Relaxed structures: BN

In BN, one B atom in 27 was replaced by Cd, Sn or Pb. All runs used one cell of 54 atoms, in which the atoms and the lattice relaxed.

BN (F-43m), relaxed in optPBE-vdW (VASP):
{"group": "F-43m", "cell": {"a": 3.634}, "sites": [["B", "4a", 0, 0, 0], ["N", "4d", 0.25, 0.25, 0.75]]}

Cd substituting for B in BN (F-43m), 1 in 27, spin-polarized, relaxed in r2SCAN (VASP):
{"group": "F-43m", "cell": {"a": 11.023}, "sites": [["B", "16e", 0.1665, 0.1665, 0.3335], ["B", "16e", 0.1665, 0.1665, 0.6665], ["B", "24f", 0, 0, 0.3334], ["B", "48h", 0.0027, 0.1694, 0.1694], ["Cd", "4a", 0, 0, 0], ["N", "4d", 0.25, 0.25, 0.75], ["N", "16e", "1/12", "1/12", "5/12"], ["N", "16e", 0.1016, 0.1016, 0.1016], ["N", "24g", 0.083, 0.25, 0.25], ["N", "48h", 0.0829, 0.0829, 0.7499]]}

Cd substituting for B in BN (F-43m), 1 in 27, spin-polarized, relaxed in PBEsol (VASP):
{"group": "F-43m", "cell": {"a": 11.001}, "sites": [["B", "16e", 0.1665, 0.1665, 0.3335], ["B", "16e", 0.1665, 0.1665, 0.6665], ["B", "24f", 0, 0, 0.3334], ["B", "48h", 0.0023, 0.1693, 0.1693], ["Cd", "4a", 0, 0, 0], ["N", "4d", 0.25, 0.25, 0.75], ["N", "16e", 0.0833, 0.0833, 0.4167], ["N", "16e", 0.1016, 0.1016, 0.1016], ["N", "24g", 0.083, 0.25, 0.25], ["N", "48h", 0.083, 0.083, 0.7499]]}

Cd substituting for B in BN (F-43m), 1 in 27, spin-polarized, relaxed in optPBE-vdW (VASP):
{"group": "F-43m", "cell": {"a": 11.089}, "sites": [["B", "16e", 0.1665, 0.1665, 0.3335], ["B", "16e", 0.1665, 0.1665, 0.6665], ["B", "24f", 0, 0, 0.3334], ["B", "48h", 0.0027, 0.1693, 0.1693], ["Cd", "4a", 0, 0, 0], ["N", "4d", 0.25, 0.25, 0.75], ["N", "16e", 0.0833, 0.0833, 0.4167], ["N", "16e", 0.1017, 0.1017, 0.1017], ["N", "24g", 0.0829, 0.25, 0.25], ["N", "48h", 0.0829, 0.0829, 0.7499]]}

Sn substituting for B in BN (F-43m), 1 in 27, relaxed in r2SCAN (VASP):
{"group": "F-43m", "cell": {"a": 11.03}, "sites": [["B", "16e", 0.1663, 0.1663, 0.3337], ["B", "16e", 0.1666, 0.1666, 0.6666], ["B", "24f", 0, 0, 0.3339], ["B", "48h", 0.0017, 0.1708, 0.1708], ["N", "4d", 0.25, 0.25, 0.75], ["N", "16e", 0.0833, 0.0833, 0.4167], ["N", "16e", 0.0989, 0.0989, 0.0989], ["N", "24g", 0.0829, 0.25, 0.25], ["N", "48h", 0.083, 0.083, 0.7498], ["Sn", "4a", 0, 0, 0]]}

Sn substituting for B in BN (F-43m), 1 in 27, relaxed in PBEsol (VASP):
{"group": "F-43m", "cell": {"a": 11.009}, "sites": [["B", "16e", 0.1663, 0.1663, 0.3337], ["B", "16e", 0.1666, 0.1666, 0.6666], ["B", "24f", 0, 0, 0.3339], ["B", "48h", 0.0014, 0.1708, 0.1708], ["N", "4d", 0.25, 0.25, 0.75], ["N", "16e", 0.0833, 0.0833, 0.4167], ["N", "16e", 0.0991, 0.0991, 0.0991], ["N", "24g", 0.083, 0.25, 0.25], ["N", "48h", 0.083, 0.083, 0.7499], ["Sn", "4a", 0, 0, 0]]}

Sn substituting for B in BN (F-43m), 1 in 27, relaxed in optPBE-vdW (VASP):
{"group": "F-43m", "cell": {"a": 11.097}, "sites": [["B", "16e", 0.1663, 0.1663, 0.3337], ["B", "16e", 0.1666, 0.1666, 0.6666], ["B", "24f", 0, 0, 0.3339], ["B", "48h", 0.0016, 0.1708, 0.1708], ["N", "4d", 0.25, 0.25, 0.75], ["N", "16e", 0.0833, 0.0833, 0.4167], ["N", "16e", 0.0991, 0.0991, 0.0991], ["N", "24g", 0.0829, 0.25, 0.25], ["N", "48h", 0.083, 0.083, 0.7498], ["Sn", "4a", 0, 0, 0]]}

Pb substituting for B in BN (F-43m), 1 in 27, spin-polarized, relaxed in r2SCAN (VASP):
{"group": "F-43m", "cell": {"a": 11.078}, "sites": [["B", "16e", 0.1664, 0.1664, 0.3336], ["B", "16e", 0.1665, 0.1665, 0.6665], ["B", "24f", 0, 0, 0.3335], ["B", "48h", 0.0034, 0.1707, 0.1707], ["N", "4d", 0.25, 0.25, 0.75], ["N", "16e", 0.0833, 0.0833, 0.4167], ["N", "16e", 0.104, 0.104, 0.104], ["N", "24g", 0.0825, 0.25, 0.25], ["N", "48h", 0.0829, 0.0829, 0.7498], ["Pb", "4a", 0, 0, 0]]}

Pb substituting for B in BN (F-43m), 1 in 27, spin-polarized, relaxed in PBEsol (VASP):
{"group": "F-43m", "cell": {"a": 11.047}, "sites": [["B", "16e", 0.1665, 0.1665, 0.6665], ["B", "16e", 0.1666, 0.1666, 0.3334], ["B", "24f", 0, 0, 0.3337], ["B", "48h", 0.0025, 0.1708, 0.1708], ["N", "4d", 0.25, 0.25, 0.75], ["N", "16e", 0.0833, 0.0833, 0.4167], ["N", "16e", 0.1034, 0.1034, 0.1034], ["N", "24g", 0.0827, 0.25, 0.25], ["N", "48h", 0.0829, 0.0829, 0.7498], ["Pb", "4a", 0, 0, 0]]}

Pb substituting for B in BN (F-43m), 1 in 27, spin-polarized, relaxed in optPBE-vdW (VASP):
{"group": "F-43m", "cell": {"a": 11.144}, "sites": [["B", "16e", 0.1664, 0.1664, 0.3336], ["B", "16e", 0.1665, 0.1665, 0.6665], ["B", "24f", 0, 0, 0.3335], ["B", "48h", 0.0034, 0.1707, 0.1707], ["N", "4d", 0.25, 0.25, 0.75], ["N", "16e", 0.0833, 0.0833, 0.4167], ["N", "16e", 0.1042, 0.1042, 0.1042], ["N", "24g", 0.0824, 0.25, 0.25], ["N", "48h", 0.0828, 0.0828, 0.7497], ["Pb", "4a", 0, 0, 0]]}
